Relaxed structures: LaAs2AlO6

In LaAs2AlO6 at 7.5 GPa, every La atom was replaced by Sc or Gd. Each began in the structure of LaAs2AlO6, and the atoms and the lattice relaxed at 7.5 GPa within its symmetry.

ScAs2AlO6 (R3), at 7.5 GPa, relaxed in PBEsol (VASP):
{"group": "R3", "cell": {"a": 5.394, "c": 13.967}, "sites": [["Al", "3a", 0, 0, 0.2845], ["As", "3a", 0, 0, 0.472], ["As", "3a", 0, 0, 0.9742], ["O", "9b", 0.0183, 0.5484, 0.56], ["O", "9b", 0.0409, 0.4722, 0.0518], ["Sc", "3a", 0, 0, 0.7799]]}

GdAs2AlO6 (R3), at 7.5 GPa, spin-polarized, relaxed in PBEsol (VASP):
{"group": "R3", "cell": {"a": 5.564, "c": 13.435}, "sites": [["Al", "3a", 0, 0, 0.7162], ["As", "3a", 0, 0, 0.0253], ["As", "3a", 0, 0, 0.5187], ["Gd", "3a", 0, 0, 0.2413], ["O", "9b", 0.092, 0.4122, 0.2767], ["O", "9b", 0.1045, 0.7537, 0.7741]]}
